Relaxed structures: PtSSe

Biaxial strain was applied to PtSSe in the (0001) plane. Positive strain is tensile. The atoms and the rest of the lattice relaxed, so that the only stress is the imposed one.

PtSSe (P3m1), relaxed in r2SCAN+rVV10 (VASP):
{"group": "P3m1", "cell": {"a": 3.639, "c": 20.967}, "sites": [["Pt", "1c", "2/3", "1/3", 0.0103], ["Pt", "1c", "2/3", "1/3", 0.2598], ["Pt", "1c", "2/3", "1/3", 0.4922], ["Pt", "1c", "2/3", "1/3", 0.7418], ["S", "1a", 0, 0, 0.0677], ["S", "1a", 0, 0, 0.317], ["S", "1a", 0, 0, 0.5486], ["S", "1b", "1/3", "2/3", 0.4358], ["Se", "1a", 0, 0, 0.8064], ["Se", "1b", "1/3", "2/3", 0.1963], ["Se", "1b", "1/3", "2/3", 0.6774], ["Se", "1b", "1/3", "2/3", 0.9467]]}

PtSSe (P3m1), -3% biaxial strain in the (0001) plane, relaxed in r2SCAN+rVV10 (VASP):
{"group": "P3m1", "cell": {"a": 3.53, "c": 22.395}, "sites": [["Pt", "1c", "2/3", "1/3", 0.0099], ["Pt", "1c", "2/3", "1/3", 0.26], ["Pt", "1c", "2/3", "1/3", 0.492], ["Pt", "1c", "2/3", "1/3", 0.7422], ["S", "1a", 0, 0, 0.0661], ["S", "1a", 0, 0, 0.3161], ["S", "1a", 0, 0, 0.5475], ["S", "1b", "1/3", "2/3", 0.4367], ["Se", "1a", 0, 0, 0.8057], ["Se", "1b", "1/3", "2/3", 0.1974], ["Se", "1b", "1/3", "2/3", 0.6791], ["Se", "1b", "1/3", "2/3", 0.9472]]}

PtSSe (P3m1), -3% biaxial strain in the (0001) plane, relaxed in rev-vdW-DF2 (VASP):
{"group": "P3m1", "cell": {"a": 3.571, "c": 21.29}, "sites": [["Pt", "1c", "2/3", "1/3", 0.0115], ["Pt", "1c", "2/3", "1/3", 0.261], ["Pt", "1c", "2/3", "1/3", 0.4911], ["Pt", "1c", "2/3", "1/3", 0.7408], ["S", "1a", 0, 0, 0.0703], ["S", "1a", 0, 0, 0.3196], ["S", "1a", 0, 0, 0.5491], ["S", "1b", "1/3", "2/3", 0.4333], ["Se", "1a", 0, 0, 0.8075], ["Se", "1b", "1/3", "2/3", 0.1954], ["Se", "1b", "1/3", "2/3", 0.6746], ["Se", "1b", "1/3", "2/3", 0.9457]]}

PtSSe (P3m1), -1.5% biaxial strain in the (0001) plane, relaxed in r2SCAN+rVV10 (VASP):
{"group": "P3m1", "cell": {"a": 3.585, "c": 21.682}, "sites": [["Pt", "1c", "2/3", "1/3", 0.0102], ["Pt", "1c", "2/3", "1/3", 0.2602], ["Pt", "1c", "2/3", "1/3", 0.492], ["Pt", "1c", "2/3", "1/3", 0.7417], ["S", "1a", 0, 0, 0.0669], ["S", "1a", 0, 0, 0.3168], ["S", "1a", 0, 0, 0.5479], ["S", "1b", "1/3", "2/3", 0.4362], ["Se", "1a", 0, 0, 0.8057], ["Se", "1b", "1/3", "2/3", 0.1972], ["Se", "1b", "1/3", "2/3", 0.6781], ["Se", "1b", "1/3", "2/3", 0.947]]}

PtSSe (P3m1), -1.5% biaxial strain in the (0001) plane, relaxed in rev-vdW-DF2 (VASP):
{"group": "P3m1", "cell": {"a": 3.626, "c": 20.473}, "sites": [["Pt", "1c", "2/3", "1/3", 0.0111], ["Pt", "1c", "2/3", "1/3", 0.2599], ["Pt", "1c", "2/3", "1/3", 0.4922], ["Pt", "1c", "2/3", "1/3", 0.7412], ["S", "1a", 0, 0, 0.0709], ["S", "1a", 0, 0, 0.3195], ["S", "1a", 0, 0, 0.5509], ["S", "1b", "1/3", "2/3", 0.4334], ["Se", "1a", 0, 0, 0.8089], ["Se", "1b", "1/3", "2/3", 0.1935], ["Se", "1b", "1/3", "2/3", 0.674], ["Se", "1b", "1/3", "2/3", 0.9444]]}

PtSSe (P3m1), +1.5% biaxial strain in the (0001) plane, relaxed in r2SCAN+rVV10 (VASP):
{"group": "P3m1", "cell": {"a": 3.694, "c": 20.262}, "sites": [["Pt", "1c", "2/3", "1/3", 0.0098], ["Pt", "1c", "2/3", "1/3", 0.259], ["Pt", "1c", "2/3", "1/3", 0.493], ["Pt", "1c", "2/3", "1/3", 0.7422], ["S", "1a", 0, 0, 0.0679], ["S", "1a", 0, 0, 0.317], ["S", "1a", 0, 0, 0.5499], ["S", "1b", "1/3", "2/3", 0.436], ["Se", "1a", 0, 0, 0.8075], ["Se", "1b", "1/3", "2/3", 0.195], ["Se", "1b", "1/3", "2/3", 0.6772], ["Se", "1b", "1/3", "2/3", 0.9455]]}

PtSSe (P3m1), +1.5% biaxial strain in the (0001) plane, relaxed in rev-vdW-DF2 (VASP):
{"group": "P3m1", "cell": {"a": 3.736, "c": 19.204}, "sites": [["Pt", "1c", "2/3", "1/3", 0.0085], ["Pt", "1c", "2/3", "1/3", 0.2578], ["Pt", "1c", "2/3", "1/3", 0.4944], ["Pt", "1c", "2/3", "1/3", 0.7438], ["S", "1a", 0, 0, 0.0695], ["S", "1a", 0, 0, 0.3185], ["S", "1a", 0, 0, 0.554], ["S", "1b", "1/3", "2/3", 0.4345], ["Se", "1a", 0, 0, 0.8124], ["Se", "1b", "1/3", "2/3", 0.1905], ["Se", "1b", "1/3", "2/3", 0.6753], ["Se", "1b", "1/3", "2/3", 0.9409]]}

PtSSe (P3m1), +3% biaxial strain in the (0001) plane, relaxed in r2SCAN+rVV10 (VASP):
{"group": "P3m1", "cell": {"a": 3.748, "c": 19.605}, "sites": [["Pt", "1c", "2/3", "1/3", 0.0088], ["Pt", "1c", "2/3", "1/3", 0.258], ["Pt", "1c", "2/3", "1/3", 0.4939], ["Pt", "1c", "2/3", "1/3", 0.7433], ["S", "1a", 0, 0, 0.0676], ["S", "1a", 0, 0, 0.3166], ["S", "1a", 0, 0, 0.5512], ["S", "1b", "1/3", "2/3", 0.4362], ["Se", "1a", 0, 0, 0.8091], ["Se", "1b", "1/3", "2/3", 0.1935], ["Se", "1b", "1/3", "2/3", 0.6775], ["Se", "1b", "1/3", "2/3", 0.944]]}

PtSSe (P3m1), +3% biaxial strain in the (0001) plane, relaxed in rev-vdW-DF2 (VASP):
{"group": "P3m1", "cell": {"a": 3.792, "c": 18.762}, "sites": [["Pt", "1c", "2/3", "1/3", 0.0078], ["Pt", "1c", "2/3", "1/3", 0.2573], ["Pt", "1c", "2/3", "1/3", 0.495], ["Pt", "1c", "2/3", "1/3", 0.7444], ["S", "1a", 0, 0, 0.0689], ["S", "1a", 0, 0, 0.318], ["S", "1a", 0, 0, 0.5545], ["S", "1b", "1/3", "2/3", 0.4351], ["Se", "1a", 0, 0, 0.8129], ["Se", "1b", "1/3", "2/3", 0.1901], ["Se", "1b", "1/3", "2/3", 0.6758], ["Se", "1b", "1/3", "2/3", 0.9403]]}

PtSSe (P3m1), +3% biaxial strain in the (0001) plane, other dimensions held, relaxed in r2SCAN+rVV10 (VASP):
{"group": "P3m1", "cell": {"a": 3.748, "c": 20.999}, "sites": [["Pt", "1c", "2/3", "1/3", 0.0103], ["Pt", "1c", "2/3", "1/3", 0.2594], ["Pt", "1c", "2/3", "1/3", 0.4923], ["Pt", "1c", "2/3", "1/3", 0.7418], ["S", "1a", 0, 0, 0.0655], ["S", "1a", 0, 0, 0.3144], ["S", "1a", 0, 0, 0.5462], ["S", "1b", "1/3", "2/3", 0.4383], ["Se", "1a", 0, 0, 0.8037], ["Se", "1b", "1/3", "2/3", 0.1987], ["Se", "1b", "1/3", "2/3", 0.68], ["Se", "1b", "1/3", "2/3", 0.9494]]}

PtSSe (P3m1), +3% biaxial strain in the (0001) plane, other dimensions held, relaxed in rev-vdW-DF2 (VASP):
{"group": "P3m1", "cell": {"a": 3.792, "c": 19.755}, "sites": [["Pt", "1c", "2/3", "1/3", 0.009], ["Pt", "1c", "2/3", "1/3", 0.2578], ["Pt", "1c", "2/3", "1/3", 0.4941], ["Pt", "1c", "2/3", "1/3", 0.7433], ["S", "1a", 0, 0, 0.0674], ["S", "1a", 0, 0, 0.316], ["S", "1a", 0, 0, 0.551], ["S", "1b", "1/3", "2/3", 0.4369], ["Se", "1a", 0, 0, 0.8089], ["Se", "1b", "1/3", "2/3", 0.1935], ["Se", "1b", "1/3", "2/3", 0.6777], ["Se", "1b", "1/3", "2/3", 0.9445]]}
